Relaxed structures: Ta3Al2C

In Ta3Al2C, one C atom in 4 was replaced by O, P or Ge. All runs used one cell of 24 atoms, in which the atoms and the lattice relaxed.

O substituting for C in Ta3Al2C (P4132), 1 in 4, relaxed in r2SCAN (our DFT code):
{"group": "R32", "cell": {"a": 9.949, "c": 12.239}, "sites": [["Al", "6c", 0, 0, 0.3036], ["Al", "18f", 0.0463, 0.5938, 0.3984], ["C", "9e", 0, 0.2511, 0.5], ["O", "3a", 0, 0, 0], ["Ta", "9d", 0, 0.4212, 0], ["Ta", "9e", 0, 0.8298, 0.5], ["Ta", "18f", 0.0572, 0.1942, 0.1149]]}

O substituting for C in Ta3Al2C (P4132), 1 in 4, relaxed in PBEsol (our DFT code):
{"group": "R32", "cell": {"a": 9.911, "c": 12.187}, "sites": [["Al", "6c", 0, 0, 0.3044], ["Al", "18f", 0.046, 0.5928, 0.3981], ["C", "9e", 0, 0.2511, 0.5], ["O", "3a", 0, 0, 0], ["Ta", "9d", 0, 0.4211, 0], ["Ta", "9e", 0, 0.8297, 0.5], ["Ta", "18f", 0.0571, 0.1941, 0.1146]]}

O substituting for C in Ta3Al2C (P4132), 1 in 4, relaxed in mBEEF (VASP):
{"group": "R32", "cell": {"a": 9.877, "c": 12.147}, "sites": [["Al", "6c", 0, 0, 0.3041], ["Al", "18f", 0.0459, 0.5928, 0.3982], ["C", "9e", 0, 0.2508, 0.5], ["O", "3a", 0, 0, 0], ["Ta", "9d", 0, 0.421, 0], ["Ta", "9e", 0, 0.83, 0.5], ["Ta", "18f", 0.0571, 0.1948, 0.115]]}

O substituting for C in Ta3Al2C (P4132), 1 in 4, relaxed in HSE06 (our DFT code):
{"group": "R32", "cell": {"a": 9.937, "c": 12.223}, "sites": [["Al", "6c", 0, 0, 0.3043], ["Al", "18f", 0.0462, 0.5935, 0.3982], ["C", "9e", 0, 0.2516, 0.5], ["O", "3a", 0, 0, 0], ["Ta", "9d", 0, 0.4209, 0], ["Ta", "9e", 0, 0.8296, 0.5], ["Ta", "18f", 0.0576, 0.1942, 0.1144]]}

P substituting for C in Ta3Al2C (P4132), 1 in 4, relaxed in r2SCAN (our DFT code):
{"group": "R32", "cell": {"a": 10.112, "c": 12.384}, "sites": [["Al", "6c", 0, 0, 0.3046], ["Al", "18f", 0.0457, 0.5933, 0.3985], ["C", "9e", 0, 0.2411, 0.5], ["P", "3a", 0, 0, 0], ["Ta", "9d", 0, 0.4206, 0], ["Ta", "9e", 0, 0.8296, 0.5], ["Ta", "18f", 0.0541, 0.2036, 0.1237]]}

P substituting for C in Ta3Al2C (P4132), 1 in 4, relaxed in PBEsol (our DFT code):
{"group": "R32", "cell": {"a": 10.073, "c": 12.328}, "sites": [["Al", "6c", 0, 0, 0.3055], ["Al", "18f", 0.0448, 0.592, 0.398], ["C", "9e", 0, 0.2409, 0.5], ["P", "3a", 0, 0, 0], ["Ta", "9d", 0, 0.4204, 0], ["Ta", "9e", 0, 0.8295, 0.5], ["Ta", "18f", 0.0541, 0.2037, 0.1239]]}

P substituting for C in Ta3Al2C (P4132), 1 in 4, relaxed in mBEEF (VASP):
{"group": "R32", "cell": {"a": 10.041, "c": 12.274}, "sites": [["Al", "6c", 0, 0, 0.3051], ["Al", "18f", 0.0446, 0.5919, 0.3979], ["C", "9e", 0, 0.2408, 0.5], ["P", "3a", 0, 0, 0], ["Ta", "9d", 0, 0.42, 0], ["Ta", "9e", 0, 0.8297, 0.5], ["Ta", "18f", 0.0546, 0.2043, 0.1238]]}

Ge substituting for C in Ta3Al2C (P4132), 1 in 4, relaxed in r2SCAN (our DFT code):
{"group": "R32", "cell": {"a": 10.161, "c": 12.448}, "sites": [["Al", "6c", 0, 0, 0.3049], ["Al", "18f", 0.0435, 0.5913, 0.3982], ["C", "9e", 0, 0.2384, 0.5], ["Ge", "3a", 0, 0, 0], ["Ta", "9d", 0, 0.4214, 0], ["Ta", "9e", 0, 0.8294, 0.5], ["Ta", "18f", 0.0545, 0.2071, 0.1272]]}

Ge substituting for C in Ta3Al2C (P4132), 1 in 4, relaxed in PBEsol (our DFT code):
{"group": "R32", "cell": {"a": 10.123, "c": 12.394}, "sites": [["Al", "6c", 0, 0, 0.3059], ["Al", "18f", 0.0425, 0.5898, 0.3977], ["C", "9e", 0, 0.2383, 0.5], ["Ge", "3a", 0, 0, 0], ["Ta", "9d", 0, 0.4214, 0], ["Ta", "9e", 0, 0.8293, 0.5], ["Ta", "18f", 0.0545, 0.2071, 0.1276]]}

Ge substituting for C in Ta3Al2C (P4132), 1 in 4, relaxed in mBEEF (VASP):
{"group": "R32", "cell": {"a": 10.084, "c": 12.333}, "sites": [["Al", "6c", 0, 0, 0.3054], ["Al", "18f", 0.042, 0.5895, 0.3974], ["C", "9e", 0, 0.2383, 0.5], ["Ge", "3a", 0, 0, 0], ["Ta", "9d", 0, 0.4208, 0], ["Ta", "9e", 0, 0.8295, 0.5], ["Ta", "18f", 0.0552, 0.2075, 0.1274]]}
